Crystal record: TiHfSe4 (Imma)

TiHfSe4 was built from TiSnSe4 (Imma; itself made from SnS2 by substitution) by replacing Sn by Hf.

Structure relaxed by r2SCAN in the program VASP. Relaxed separately: PBEsol (GPAW), the machine-learned potential PET-MAD-S 1.6 and PBE+rVV10L (VASP).

Computing times, on virtual CPUs of a shared server
Method | k-points | One run
r2SCAN (VASP) | 6×6×6 | not given
r2SCAN (GPAW) | 6×6×6 | 15 min on 8 CPUs
PBEsol (GPAW) | 6×6×6 | 2.8 min on 8 CPUs
PBE+rVV10L (VASP) | 6×6×6 | not given
SCAN (GPAW) | 6×6×6 | 14 min on 8 CPUs
PET-MAD-S 1.6 | n/a | under 1 s on 1 CPU
One run is the wall time to compute the 12-atom cell from scratch, at fixed geometry with those k-points, plus any analysis of its bands, orbitals and charges, which differs between methods.

The crystal is orthorhombic (Imma). Its primitive cell in fractional coordinates:
a, b, c = 7.439, 7.439, 7.439 Å; α, β, γ = 118.96°, 120.92°, 90.11°
Ti 0.5 0.5 0
Ti 0 0.5 0.5
Se 0.2476 0.2577 0.51
Se 0.2413 0.7461 0.4952
Se 0.7509 0.7461 0.0048
Se 0.2476 0.7376 0.99
Se 0.7524 0.7423 0.49
Se 0.7587 0.2539 0.5048
Se 0.2491 0.2539 0.9952
Se 0.7524 0.2624 0.01
Hf 0.5 0 0
Hf 0.5 0.5 0.5

Hf has 6 Se at 2.65 to 2.66 Å; Ti has 6 Se at 2.58 to 2.59 Å.

At 0 K, local-orbital PBE in the program CP2K finds it unstable, with imaginary vibration at the zone centre (down to 81i cm⁻¹).

Formation energy (eV/atom): r2SCAN gives −1.410, PBEsol gives −1.202, PET-MAD-S 1.6 gives −1.400, PBE+rVV10L gives −1.199
Volume per atom (Å³): r2SCAN gives 24.27, PBEsol gives 22.90, PET-MAD-S 1.6 gives 23.98, PBE+rVV10L gives 23.69
Bulk modulus (GPa): PET-MAD-S 1.6 gives 44
Highest TO phonon at Γ (cm⁻¹): PET-MAD-S 1.6 gives 282

It has no band gap in r2SCAN.